Relaxed structures: Ca2NiAgC

The amount of Li in Ca2NiAgC was varied, by putting it in place of one Ni atom in cells of 40 and 20 atoms. In each cell the atoms and the lattice relaxed.

Ca2NiAgC (P4/mmm), relaxed in TM (VASP):
{"group": "P4/mmm", "cell": {"a": 5.113, "c": 3.604}, "sites": [["Ag", "1c", 0.5, 0.5, 0], ["C", "1b", 0, 0, 0.5], ["Ca", "2e", 0, 0.5, 0.5], ["Ni", "1a", 0, 0, 0]]}

Ca2NiAgC (P4/mmm), relaxed in HSE06 (our DFT code):
{"group": "P4/mmm", "cell": {"a": 5.196, "c": 3.594}, "sites": [["Ag", "1c", 0.5, 0.5, 0], ["C", "1b", 0, 0, 0.5], ["Ca", "2e", 0, 0.5, 0.5], ["Ni", "1a", 0, 0, 0]]}

Ca2NiAgC (P4/mmm), relaxed in HISS (our DFT code):
{"group": "P4/mmm", "cell": {"a": 5.206, "c": 3.579}, "sites": [["Ag", "1c", 0.5, 0.5, 0], ["C", "1b", 0, 0, 0.5], ["Ca", "2e", 0, 0.5, 0.5], ["Ni", "1a", 0, 0, 0]]}

Li substituting for Ni in Ca2NiAgC (P4/mmm), 12.5% Li, relaxed in r2SCAN (our DFT code):
{"group": "I4/mmm", "cell": {"a": 10.286, "c": 14.577}, "sites": [["Ag", "8f", 0.25, 0.25, 0.25], ["Ag", "8h", 0.2489, 0.2489, 0], ["C", "4e", 0, 0, 0.136], ["C", "4e", 0, 0, 0.3792], ["C", "8g", 0, 0.5, 0.125], ["Ca", "16n", 0, 0.2502, 0.3756], ["Ca", "16n", 0, 0.2503, 0.1286], ["Li", "2a", 0, 0, 0], ["Ni", "2b", 0, 0, 0.5], ["Ni", "4c", 0, 0.5, 0], ["Ni", "4d", 0, 0.5, 0.25], ["Ni", "4e", 0, 0, 0.2571]]}

Li substituting for Ni in Ca2NiAgC (P4/mmm), 12.5% Li, relaxed in PBEsol (our DFT code):
{"group": "I4/mmm", "cell": {"a": 10.164, "c": 14.541}, "sites": [["Ag", "8f", 0.25, 0.25, 0.25], ["Ag", "8h", 0.2493, 0.2493, 0], ["C", "4e", 0, 0, 0.1351], ["C", "4e", 0, 0, 0.3789], ["C", "8g", 0, 0.5, 0.125], ["Ca", "16n", 0, 0.2502, 0.3756], ["Ca", "16n", 0, 0.2503, 0.1284], ["Li", "2a", 0, 0, 0], ["Ni", "2b", 0, 0, 0.5], ["Ni", "4c", 0, 0.5, 0], ["Ni", "4d", 0, 0.5, 0.25], ["Ni", "4e", 0, 0, 0.2565]]}

Li substituting for Ni in Ca2NiAgC (P4/mmm), 25% Li, relaxed in r2SCAN (our DFT code):
{"group": "I4/mmm", "cell": {"a": 7.257, "c": 14.868}, "sites": [["Ag", "4c", 0, 0.5, 0], ["Ag", "4d", 0, 0.5, 0.25], ["C", "4e", 0, 0, 0.1377], ["C", "4e", 0, 0, 0.3796], ["Ca", "16m", 0.2492, 0.2492, 0.3721], ["Li", "2a", 0, 0, 0], ["Ni", "2b", 0, 0, 0.5], ["Ni", "4e", 0, 0, 0.2575]]}

Li substituting for Ni in Ca2NiAgC (P4/mmm), 25% Li, relaxed in PBEsol (our DFT code):
{"group": "I4/mmm", "cell": {"a": 7.17, "c": 14.819}, "sites": [["Ag", "4c", 0, 0.5, 0], ["Ag", "4d", 0, 0.5, 0.25], ["C", "4e", 0, 0, 0.1369], ["C", "4e", 0, 0, 0.3792], ["Ca", "16m", 0.2492, 0.2492, 0.3721], ["Li", "2a", 0, 0, 0], ["Ni", "2b", 0, 0, 0.5], ["Ni", "4e", 0, 0, 0.257]]}

Li substituting for Ni in Ca2NiAgC (P4/mmm), 25% Li, relaxed in TM (VASP):
{"group": "I4/mmm", "cell": {"a": 7.21, "c": 14.868}, "sites": [["Ag", "4c", 0, 0.5, 0], ["Ag", "4d", 0, 0.5, 0.25], ["C", "4e", 0, 0, 0.1367], ["C", "4e", 0, 0, 0.3792], ["Ca", "16m", 0.2491, 0.2491, 0.3722], ["Li", "2a", 0, 0, 0], ["Ni", "2b", 0, 0, 0.5], ["Ni", "4e", 0, 0, 0.2569]]}

Li substituting for Ni in Ca2NiAgC (P4/mmm), 25% Li, relaxed in HSE06 (our DFT code):
{"group": "I4/mmm", "cell": {"a": 7.307, "c": 14.911}, "sites": [["Ag", "4c", 0, 0.5, 0], ["Ag", "4d", 0, 0.5, 0.25], ["C", "4e", 0, 0, 0.1384], ["C", "4e", 0, 0, 0.3804], ["Ca", "16m", 0.2495, 0.2495, 0.372], ["Li", "2a", 0, 0, 0], ["Ni", "2b", 0, 0, 0.5], ["Ni", "4e", 0, 0, 0.2584]]}

Li substituting for Ni in Ca2NiAgC (P4/mmm), 25% Li, relaxed in HISS (our DFT code):
{"group": "I4/mmm", "cell": {"a": 7.321, "c": 14.873}, "sites": [["Ag", "4c", 0, 0.5, 0], ["Ag", "4d", 0, 0.5, 0.25], ["C", "4e", 0, 0, 0.1395], ["C", "4e", 0, 0, 0.3809], ["Ca", "16m", 0.2495, 0.2495, 0.3719], ["Li", "2a", 0, 0, 0], ["Ni", "2b", 0, 0, 0.5], ["Ni", "4e", 0, 0, 0.259]]}
